Crystal record: Zr2PtSiGe (I4/m)

Zr2PtSiGe was derived from Ti2PtSi2 (P4/mbm) by replacing 50% of the Si by Ge in an ordered pattern, then rearranging the Si and Ge atoms into a pattern of space group I4/m, then replacing Ti by Zr.

The geometry is from r2SCAN (500 eV cutoff) under symmetry constraints. Values from the hybrid HSE06, PBEsol and the machine-learned potential PET-OMat-S follow a separate relaxation.

Computing times, on virtual CPUs of a shared AMD EPYC server
Method | k-points | One run
r2SCAN | 5×5×5 | 2 min on 1 CPU
PBEsol | 5×5×5 | 67 s on 1 CPU
r2SCAN+SOC | 5×5×5 | 2.6 min on 6 CPUs
HSE06 | 5×5×5 | 81 s on 12 CPUs
HSEsol | 5×5×5 | 81 s on 12 CPUs
PET-OMat-S | n/a | under 1 s on 1 CPU
One run is the wall time to compute the 20-atom cell from scratch, at fixed geometry with those k-points, plus any analysis of its bands, orbitals and charges, which differs between methods.

HSE06 tends to make a metal's bands too wide and its moments too large, so a GGA is often nearer to measurement. The density of states is a broadened average over interpolated bands, and can be 20% or more from the value at the Fermi level itself.

data_Zr2PtSiGe
_symmetry_space_group_name_H-M 'I4/m'
_symmetry_Int_Tables_number 87
_cell_length_a 9.15
_cell_length_b 9.15
_cell_length_c 8.262
_cell_angle_alpha 90
_cell_angle_beta 90
_cell_angle_gamma 90
loop_
_atom_site_label
_atom_site_fract_x
_atom_site_fract_y
_atom_site_fract_z
Si1 0.3856 0.2497 0
Ge1 0.1217 0.2496 0
Zr1 0.25 0.0785 0.2503
Pt1 0 0.5 0
Pt2 0 0 0.5
Pt3 0 0 0

Property | Method and value
Formation energy (eV/atom) | r2SCAN gives −0.986, HSE06 gives −1.063, PBEsol gives −1.003, PET-OMat-S gives −0.928
Volume per atom (Å³) | r2SCAN gives 17.29, HSE06 gives 17.16, PBEsol gives 16.95, PET-OMat-S gives 17.49
Bulk modulus (GPa) | PET-OMat-S gives 150
Density of states within 0.4 eV of E_F (states/eV per atom) | r2SCAN gives 0.43, HSE06 gives 0.34, PBEsol gives 0.46
Highest phonon at Γ (cm⁻¹) | PBEsol gives 389, PET-OMat-S gives 384

It has no band gap in r2SCAN, and the states at the Fermi level are mainly Zr d. It has none in HSE06 or HSEsol either.

At 0 K, PBEsol finds no imaginary vibration at the zone centre.